Relaxed structures: BaUSi2O8

One point defect at a time was put into BaUSi2O8: O interstitial; Si interstitial. The perfect cell has 24 atoms. In each cell the atoms and the lattice relaxed.

BaUSi2O8 (Cmcm), relaxed in PBEsol:
{"group": "Cmcm", "cell": {"a": 5.657, "b": 16.442, "c": 7.66}, "sites": [["Ba", "4c", 0, 0.2904, 0.25], ["O", "4a", 0, 0, 0], ["O", "4c", 0, 0.1067, 0.75], ["O", "4c", 0, 0.265, 0.75], ["O", "4c", 0, 0.487, 0.75], ["O", "16h", 0.2327, 0.1416, 0.0368], ["Si", "8f", 0, 0.096, 0.5404], ["U", "4c", 0, 0.3768, 0.75]]}

A neutral O interstitial in BaUSi2O8 (Cmcm), 24-atom cell, spin-polarized, relaxed in PBEsol:
25
Lattice="-5.6332 0 0 0 0 -7.5645 -2.8166 -8.3593 0" pbc="T T T"
Si -2.817 -6.8 -7.304
O -4.315 -2.39 -7.32
O -1.318 -2.39 -7.32
O -5.633 -0.068 -7.346
O -2.817 -6.533 -5.673
Ba -5.633 -4.844 -5.673
O -2.817 -3.909 -5.673
U -2.817 -2.077 -5.673
O -2.817 -0.274 -5.673
Si -2.817 -6.8 -4.043
O -4.315 -2.39 -4.027
O -1.318 -2.39 -4.027
O -5.633 -0.068 -4.001
O -7.08 -5.992 -3.604
O -4.186 -5.992 -3.604
Si -5.633 -1.599 -3.503
O -5.633 -8.115 -1.891
O -2.817 -7.036 -1.891
U -5.633 -6.301 -1.891
O -5.633 -4.457 -1.891
Ba -2.817 -3.425 -1.891
O -5.633 -1.667 -1.891
Si -5.633 -1.599 -0.279
O -7.08 -5.992 -0.178
O -4.186 -5.992 -0.178

A neutral Si interstitial in BaUSi2O8 (Cmcm), 24-atom cell, spin-polarized, relaxed in PBEsol:
25
Lattice="-5.6042 0 0 0 0 -8.0237 -2.8021 -7.9708 0" pbc="T T T"
O -4.261 -2.277 -7.813
O -1.343 -2.277 -7.813
Si -2.802 -6.282 -7.61
O -2.802 -6.512 -6.018
Ba -5.604 -4.79 -6.018
O -2.802 -3.857 -6.018
U -2.802 -1.988 -6.018
O -2.802 -0.155 -6.018
Si -2.802 -6.282 -4.426
O -4.261 -2.277 -4.222
O -1.343 -2.277 -4.222
O -2.802 -7.909 -3.89
O -7.057 -5.617 -3.856
O -4.152 -5.617 -3.856
Si -5.604 -1.606 -3.723
O -5.604 -7.833 -2.006
Si -2.802 -7.462 -2.006
U -5.604 -5.951 -2.006
O -5.604 -4.048 -2.006
Ba -2.802 -3.348 -2.006
O -5.604 -1.32 -2.006
Si -5.604 -1.606 -0.289
O -7.057 -5.617 -0.155
O -4.152 -5.617 -0.155
O -2.802 -7.909 -0.122
